Relaxed structures: Ga6PAs2Sb3

One point defect at a time was put into Ga6PAs2Sb3: Ga vacancy (site 2 of 6); Ga vacancy (site 6 of 6). The perfect cell has 24 atoms. Its lattice was held, and the atoms relaxed.

A neutral Ga vacancy (site 2 of 6) in Ga6PAs2Sb3 (P1), 24-atom cell, relaxed in r2SCAN:
23
Lattice="-0.0037 -8.3071 0.0018 2.3911 -4.151 -6.7812 8.3887 2.079 6.7861" pbc="T T T"
Sb 2.453 -8.305 -4.231
Sb 2.453 -4.161 -4.199
Ga 4.912 -8.302 -3.31
Ga 1.155 -6.241 -3.244
Ga 4.943 -4.155 -3.229
Ga 1.225 -2.072 -3.186
P 1.217 -6.234 -0.855
As 4.748 -8.301 -0.811
Sb 8.306 -5.994 -0.8
As 4.826 -4.148 -0.75
Sb 8.3 -2.296 -0.785
P 1.252 -2.073 -0.805
Ga 0.118 -8.306 -0.1
Ga 7.13 -8.294 -0.065
Ga 3.543 -6.189 -0.054
Ga 0.106 -4.16 -0.126
Ga 3.56 -2.111 -0.038
Sb 7.194 -4.149 2.222
As 3.549 -6.239 2.514
As 3.562 -2.067 2.52
Sb 7.173 0.002 2.559
Ga 5.871 -6.176 3.34
Ga 5.877 -2.132 3.337

A neutral Ga vacancy (site 2 of 6) in Ga6PAs2Sb3 (P1), 24-atom cell, relaxed in PBEsol:
23
Lattice="-0.0003 -8.2758 0.0039 2.3918 -4.1347 -6.7592 8.3632 2.0661 6.7571" pbc="T T T"
Sb 2.458 -8.262 -4.227
Sb 2.471 -4.151 -4.195
Ga 4.91 -8.271 -3.293
Ga 4.937 -4.137 -3.186
Ga 1.215 -2.063 -3.167
P 1.207 -6.209 -0.853
As 4.742 -8.272 -0.8
Sb 8.262 -5.909 -0.783
Sb 8.249 -2.38 -0.757
P 1.266 -2.069 -0.795
As 4.905 -4.141 -0.7
Ga 0.105 -8.281 -0.111
Ga 7.135 -8.27 -0.092
Ga 3.537 -6.15 -0.065
Ga 0.095 -4.135 -0.14
Ga 3.571 -2.122 -0.041
Sb 7.177 -4.139 2.116
As 3.538 -6.222 2.502
As 3.55 -2.056 2.51
Sb 7.158 0.002 2.546
Ga 5.85 -6.129 3.338
Ga 5.86 -2.144 3.326
Ga 9.471 -4.14 3.522

A neutral Ga vacancy (site 6 of 6) in Ga6PAs2Sb3 (P1), 24-atom cell, relaxed in r2SCAN:
23
Lattice="-0.0037 -8.3071 0.0018 2.3911 -4.151 -6.7812 8.3887 2.079 6.7861" pbc="T T T"
Sb 2.427 -8.321 -4.208
Sb 2.916 -4.199 -4.035
Ga 4.942 -8.313 -3.407
Ga 1.28 -6.164 -3.209
Ga 1.334 -2.182 -3.205
As 4.697 -8.298 -0.871
Sb 8.356 -6.217 -0.899
As 4.636 -4.135 -0.948
P 1.259 -6.233 -0.811
P 1.256 -2.088 -0.822
Sb 8.424 -2.076 -0.833
Ga 0.151 -4.161 -0.087
Ga 6.937 -4.137 -0.103
Ga 0.233 -8.319 0.023
Ga 7.016 -8.306 -0.047
Ga 3.559 -6.174 0.015
Ga 3.541 -2.109 -0.018
As 3.487 -6.299 2.522
As 3.385 -1.997 2.47
Sb 7.148 -4.091 2.554
Sb 7.222 -0.026 2.568
Ga 5.794 -6.238 3.307
Ga 5.666 -2.018 3.268

A neutral Ga vacancy (site 6 of 6) in Ga6PAs2Sb3 (P1), 24-atom cell, relaxed in PBEsol:
23
Lattice="-0.0003 -8.2758 0.0039 2.3918 -4.1347 -6.7592 8.3632 2.0661 6.7571" pbc="T T T"
Sb 2.413 -8.279 -4.201
Sb 3.106 -4.163 -4.013
Ga 4.921 -8.291 -3.39
Ga 1.296 -6.076 -3.218
Ga 1.343 -2.211 -3.208
As 4.629 -4.128 -0.995
As 4.667 -8.276 -0.862
Sb 8.34 -6.197 -0.9
P 1.266 -6.199 -0.824
P 1.255 -2.085 -0.832
Sb 8.42 -2.079 -0.815
Ga 6.99 -8.283 -0.055
Ga 0.158 -4.145 -0.098
Ga 6.912 -4.128 -0.095
Ga 0.256 -8.281 0.032
Ga 3.551 -6.14 0.019
Ga 3.531 -2.127 -0.013
As 3.424 -6.316 2.526
As 3.312 -1.968 2.475
Sb 7.117 -4.074 2.559
Sb 7.205 -0.035 2.56
Ga 5.617 -2.005 3.249
Ga 5.76 -6.229 3.306
